Relaxed structures: KOsF6

One point defect at a time was put into KOsF6: F vacancy; Li interstitial. The perfect cell has 24 atoms. Its lattice was held, and the atoms relaxed.

KOsF6 (R-3), spin-polarized, relaxed in r2SCAN (VASP):
{"group": "R-3", "cell": {"a": 7.391, "c": 7.327}, "sites": [["F", "18f", 0.0613, 0.8313, 0.6547], ["K", "3a", 0, 0, 0], ["Os", "3b", 0, 0, 0.5]]}

KOsF6 (R-3), spin-polarized, relaxed in BEEF-vdW (VASP):
{"group": "R-3", "cell": {"a": 7.697, "c": 7.598}, "sites": [["F", "18f", 0.0729, 0.8454, 0.6504], ["K", "3a", 0, 0, 0], ["Os", "3b", 0, 0, 0.5]]}

KOsF6 (R-3), spin-polarized, relaxed in LDA (SIESTA):
{"group": "R-3", "cell": {"a": 7.13, "c": 7.026}, "sites": [["F", "18f", 0.0554, 0.8219, 0.6605], ["K", "3a", 0, 0, 0], ["Os", "3b", 0, 0, 0.5]]}

A neutral F vacancy in KOsF6 (R-3), 24-atom cell, spin-polarized, relaxed in r2SCAN (VASP):
23
Lattice="0 0 -7.3269 3.6955 -6.4008 0 -3.6955 -6.4008 0" pbc="T T T"
F 0.428 -10.046 -7.285
F -1.435 -8.183 -7.225
K -3.664 -6.404 -7.195
F 1.082 -7.486 -7.141
Os 0.01 -8.637 -6.075
F -1.084 -9.782 -5.023
K -0.01 -4.387 -4.988
F 0.404 -1.469 -5.013
F 1.465 -9.08 -4.939
F -0.409 -7.227 -4.875
F 2.177 -6.237 -4.764
F -2.529 -5.544 -4.823
Os 0.012 -0.169 -3.656
F 0.293 -5.582 -2.534
K 0.003 -8.272 -2.364
F 1.05 -3.068 -2.421
F -2.305 -6.582 -2.339
F -1.547 -3.683 -2.313
F 2.531 -7.109 -2.25
Os -0.019 -4.175 -1.294
F 1.523 -4.665 -0.296
F -1.025 -5.315 -0.159
F -0.34 -2.772 -0.063

A neutral F vacancy in KOsF6 (R-3), 24-atom cell, spin-polarized, relaxed in PBEsol (VASP):
23
Lattice="0 0 -7.4185 3.7516 -6.4979 0 -3.7516 -6.4979 0" pbc="T T T"
F 0.362 -10.216 -7.384
F -1.412 -8.26 -7.282
K -3.682 -6.502 -7.273
F 1.138 -7.681 -7.206
Os 0.021 -8.805 -6.152
F -1.116 -9.926 -5.121
K -0.017 -4.493 -5.085
F 0.461 -1.476 -5.052
F 1.478 -9.322 -5.045
F -0.33 -7.393 -4.924
F -2.564 -5.725 -4.853
F 2.245 -6.35 -4.818
Os -0.005 -0.217 -3.703
F 0.169 -5.614 -2.593
F -2.384 -6.803 -2.393
F 1.081 -3.136 -2.441
K -0.006 -8.335 -2.35
F 2.551 -6.949 -2.256
F -1.544 -3.596 -2.302
Os -0.029 -4.207 -1.32
F 1.488 -4.805 -0.338
F -1.09 -5.319 -0.193
F -0.251 -2.807 -0.06

A neutral F vacancy in KOsF6 (R-3), 24-atom cell, spin-polarized, relaxed in BEEF-vdW (VASP):
23
Lattice="0 0 -7.598 3.8486 -6.666 0 -3.8486 -6.666 0" pbc="T T T"
F 0.322 -10.451 -7.548
F -1.424 -8.423 -7.455
K -3.807 -6.671 -7.456
F 1.18 -7.909 -7.386
Os 0.014 -9.001 -6.313
F -1.164 -10.088 -5.248
F 1.47 -9.554 -5.181
K -0.014 -4.581 -5.172
F -0.304 -7.55 -5.091
F 0.348 -1.512 -5.122
F -2.612 -5.873 -4.952
F 2.331 -6.396 -4.918
Os -0.008 -0.17 -3.786
F 0.182 -5.808 -2.592
K 0.001 -8.624 -2.46
F 1.178 -3.329 -2.484
F 2.602 -7.245 -2.363
F -2.475 -6.956 -2.448
F -1.513 -3.736 -2.379
Os -0.002 -4.353 -1.345
F 1.506 -4.965 -0.318
F -1.125 -5.415 -0.197
F -0.212 -2.896 -0.113

A neutral F vacancy in KOsF6 (R-3), 24-atom cell, spin-polarized, relaxed in LDA (SIESTA):
23
Lattice="0 0 -7.0264 3.5649 -6.1745 0 -3.5649 -6.1745 0" pbc="T T T"
F 0.461 -9.703 -7.01
F -1.44 -7.921 -6.941
F 1.029 -7.148 -6.892
K -3.538 -6.137 -6.92
Os 0.02 -8.312 -5.812
F 0.498 -1.425 -4.85
K 0.011 -4.21 -4.787
F -1.008 -9.467 -4.728
F 1.487 -8.698 -4.691
F -0.424 -6.916 -4.627
F 2.087 -6.048 -4.621
F -2.453 -5.294 -4.636
Os 0.016 -0.201 -3.514
F 0.322 -5.433 -2.456
F 0.963 -2.905 -2.394
K -0.029 -8.064 -2.265
F -1.568 -3.62 -2.274
F -2.194 -6.381 -2.213
F 2.421 -6.888 -2.131
Os -0.04 -4.032 -1.244
F 1.505 -4.447 -0.239
F -0.992 -5.188 -0.097
F -0.403 -2.635 -0.04
